Relaxed structures: SnSi6C7

Biaxial strain was applied to SnSi6C7 in the (11-20) plane. Positive strain is tensile. Indices refer to the conventional cell of the ordered crystal (R3m). The atoms and the rest of the lattice relaxed, so that the only stress is the imposed one.

SnSi6C7 (R3m), -2% biaxial strain in the (11-20) plane, relaxed in PBE (VASP):
{"group": "Cm", "cell": {"a": 5.373, "b": 3.191, "c": 17.932, "beta": 95.73}, "sites": [["C", "2a", 0.0471, 0.5, 0.6157], ["C", "2a", 0.1631, 0, 0.4803], ["C", "2a", 0.1729, 0.5, 0.0312], ["C", "2a", 0.2559, 0, 0.7546], ["C", "2a", 0.2661, 0.5, 0.307], ["C", "2a", 0.3812, 0, 0.1693], ["C", "2a", 0.4644, 0.5, 0.8928], ["Si", "2a", 0.0802, 0.5, 0.7207], ["Si", "2a", 0.2001, 0, 0.5825], ["Si", "2a", 0.2058, 0.5, 0.1359], ["Si", "2a", 0.2888, 0, 0.8593], ["Si", "2a", 0.4194, 0, 0.2745], ["Si", "2a", 0.4973, 0.5, 0.9976], ["Sn", "2a", 0.3076, 0.5, 0.4286]]}

SnSi6C7 (R3m), -1% biaxial strain in the (11-20) plane, relaxed in PBE (VASP):
{"group": "Cm", "cell": {"a": 5.428, "b": 3.178, "c": 18.115, "beta": 95.73}, "sites": [["C", "2a", 0.0425, 0.5, 0.6158], ["C", "2a", 0.1615, 0, 0.4804], ["C", "2a", 0.1752, 0.5, 0.0313], ["C", "2a", 0.2536, 0, 0.7547], ["C", "2a", 0.2678, 0.5, 0.3071], ["C", "2a", 0.386, 0, 0.1695], ["C", "2a", 0.4644, 0.5, 0.893], ["Si", "2a", 0.0765, 0.5, 0.7206], ["Si", "2a", 0.1968, 0, 0.5823], ["Si", "2a", 0.2092, 0.5, 0.1358], ["Si", "2a", 0.2874, 0, 0.8592], ["Si", "2a", 0.4224, 0, 0.2744], ["Si", "2a", 0.4983, 0.5, 0.9974], ["Sn", "2a", 0.3086, 0.5, 0.4286]]}

SnSi6C7 (R3m), +1% biaxial strain in the (11-20) plane, relaxed in PBE (VASP):
{"group": "Cm", "cell": {"a": 5.538, "b": 3.155, "c": 18.481, "beta": 95.73}, "sites": [["C", "2a", 0.0356, 0, 0.1068], ["C", "2a", 0.1071, 0.5, 0.8304], ["C", "2a", 0.2302, 0, 0.6928], ["C", "2a", 0.2499, 0.5, 0.2451], ["C", "2a", 0.3214, 0, 0.9685], ["C", "2a", 0.3408, 0.5, 0.5193], ["C", "2a", 0.4644, 0, 0.384], ["Si", "2a", 0.0002, 0, 0.0028], ["Si", "2a", 0.0736, 0.5, 0.7259], ["Si", "2a", 0.2145, 0.5, 0.1411], ["Si", "2a", 0.286, 0, 0.8645], ["Si", "2a", 0.3081, 0.5, 0.418], ["Si", "2a", 0.4289, 0, 0.2796], ["Sn", "2a", 0.1893, 0, 0.5711]]}

SnSi6C7 (R3m), +2% biaxial strain in the (11-20) plane, relaxed in PBE (VASP):
{"group": "Cm", "cell": {"a": 5.592, "b": 3.146, "c": 18.664, "beta": 95.73}, "sites": [["C", "2a", 0.033, 0.5, 0.6161], ["C", "2a", 0.1579, 0, 0.4808], ["C", "2a", 0.1799, 0.5, 0.0315], ["C", "2a", 0.2488, 0, 0.755], ["C", "2a", 0.2709, 0.5, 0.3071], ["C", "2a", 0.3955, 0, 0.1697], ["C", "2a", 0.4644, 0.5, 0.8932], ["Si", "2a", 0.0004, 0, 0.9971], ["Si", "2a", 0.0692, 0.5, 0.7203], ["Si", "2a", 0.1898, 0, 0.5819], ["Si", "2a", 0.2159, 0.5, 0.1353], ["Si", "2a", 0.2849, 0, 0.8588], ["Si", "2a", 0.4282, 0, 0.274], ["Sn", "2a", 0.3113, 0.5, 0.4291]]}

SnSi6C7 (R3m), +2% biaxial strain in the (11-20) plane, other dimensions held, relaxed in PBE (VASP):
{"group": "Cm", "cell": {"a": 5.592, "b": 3.165, "c": 18.664, "beta": 95.73}, "sites": [["C", "2a", 0.0356, 0, 0.1068], ["C", "2a", 0.1058, 0.5, 0.8304], ["C", "2a", 0.2291, 0, 0.693], ["C", "2a", 0.2505, 0.5, 0.245], ["C", "2a", 0.3208, 0, 0.9685], ["C", "2a", 0.342, 0.5, 0.5192], ["C", "2a", 0.4657, 0, 0.3839], ["Si", "2a", 0.0724, 0.5, 0.726], ["Si", "2a", 0.2147, 0.5, 0.1412], ["Si", "2a", 0.285, 0, 0.8646], ["Si", "2a", 0.3093, 0.5, 0.4181], ["Si", "2a", 0.4297, 0, 0.2797], ["Si", "2a", 0.4999, 0.5, 0.0029], ["Sn", "2a", 0.1895, 0, 0.5708]]}
